Relaxed structures: Zr4CuZnGa2

Superlattices of Zr4CuZnGa2 and Hf4CuZnGa2 were built with (0001) interfaces. Each has n planes of Zr and then n of Hf, and n was varied. Indices refer to the conventional cell of the ordered crystal (R-3m). On the cubic axes of the simpler crystal in which Cu and Zn aren't told apart, (0001) is of the type {111}. Each stands free: its atoms and lattice relaxed, so the two kinds of layer share one in-plane lattice. The two pure crystals are given unstrained, in the same structure.

Hf2Zr2CuZnGa2 (R-3m), 2 + 2 superlattice, relaxed in PBEsol (Quantum ESPRESSO):
{"group": "R-3m", "cell": {"a": 4.629, "c": 22.639}, "sites": [["Cu", "3a", 0, 0, 0], ["Ga", "6c", 0, 0, 0.2501], ["Hf", "6c", 0, 0, 0.1243], ["Zn", "3b", 0, 0, 0.5], ["Zr", "6c", 0, 0, 0.3746]]}

Hf2Zr2CuZnGa2 (R3m), 4 + 4 superlattice, relaxed in PBEsol (Quantum ESPRESSO):
{"group": "R3m", "cell": {"a": 4.625, "c": 45.331}, "sites": [["Cu", "3a", 0, 0, 0.5013], ["Cu", "3a", 0, 0, 0.9986], ["Ga", "3a", 0, 0, 0.1259], ["Ga", "3a", 0, 0, 0.3745], ["Ga", "3a", 0, 0, 0.6252], ["Ga", "3a", 0, 0, 0.8745], ["Hf", "3a", 0, 0, 0.1871], ["Hf", "3a", 0, 0, 0.5624], ["Hf", "3a", 0, 0, 0.8131], ["Hf", "3a", 0, 0, 0.9372], ["Zn", "3a", 0, 0, 0.2495], ["Zn", "3a", 0, 0, 0.7505], ["Zr", "3a", 0, 0, 0.0621], ["Zr", "3a", 0, 0, 0.3124], ["Zr", "3a", 0, 0, 0.4384], ["Zr", "3a", 0, 0, 0.6874]]}

Hf4CuZnGa2 (R-3m), relaxed in PBEsol (Quantum ESPRESSO):
{"group": "R-3m", "cell": {"a": 4.604, "c": 22.555}, "sites": [["Cu", "3a", 0, 0, 0], ["Ga", "6c", 0, 0, 0.2511], ["Hf", "6c", 0, 0, 0.1245], ["Hf", "6c", 0, 0, 0.3746], ["Zn", "3b", 0, 0, 0.5]]}
